WNb2S2Te4 (P3m1)

This crystal was derived from WMo2S2Te4 (P3m1) by replacing Mo by Nb.

The geometry is from r2SCAN+D3(BJ) (VASP, 450 eV cutoff) under symmetry constraints. Single-point runs followed with LDA (GPAW). Values from rev-vdW-DF2 (VASP) follow a separate relaxation.

Computing times, on virtual CPUs of a shared Intel Xeon server
Method | k-points | One run
r2SCAN+D3(BJ) (VASP) | 10×10×2 | not given
r2SCAN+D3(BJ) (GPAW) | 10×10×2 | 11 min on 8 CPUs
rev-vdW-DF2 (VASP) | 10×10×2 | not given
LDA (GPAW) | 10×10×2 | 3.2 min on 2 CPUs
r2SCAN (VASP) | 10×10×2 | not given
HSE06+D3(BJ) (VASP) | 6×6×1 | not given
One run is the wall time to compute the 9-atom cell from scratch, at fixed geometry with those k-points, plus any analysis of its bands, orbitals and charges, which differs between methods.

A machine-learned potential finds that this structure, once disturbed, distorts and gains at least 11 meV per atom. The formation energy's elemental references include the S8 molecule. The density of states is a broadened average over interpolated bands, and can be 20% or more from the value at the Fermi level itself.

The crystal is trigonal, P3m1 (No. 156), with a = 3.449 Å, c = 21.095 Å. Its sites are S 1b (1/3, 2/3, 0.0707), 1b (1/3, 2/3, 0.9307); Nb 1a (0, 0, 0.3459), 1b (1/3, 2/3, 0.6840); Te 1a (0, 0, 0.5932), 1a (0, 0, 0.7755), 1b (1/3, 2/3, 0.2543), 1b (1/3, 2/3, 0.4366); W 1a (0, 0, 0.0008).

Property | Method and value
Formation energy (eV/atom) | r2SCAN+D3(BJ) gives −0.520, rev-vdW-DF2 gives −0.482
Volume per atom (Å³) | r2SCAN+D3(BJ) gives 24.15, rev-vdW-DF2 gives 23.94
Density of states at E_F (states/eV per atom) | r2SCAN+D3(BJ) gives 0.88, rev-vdW-DF2 gives 1.01, LDA gives 0.96

It has no band gap in r2SCAN+D3(BJ), and the states at the Fermi level are mainly Nb d and Te p.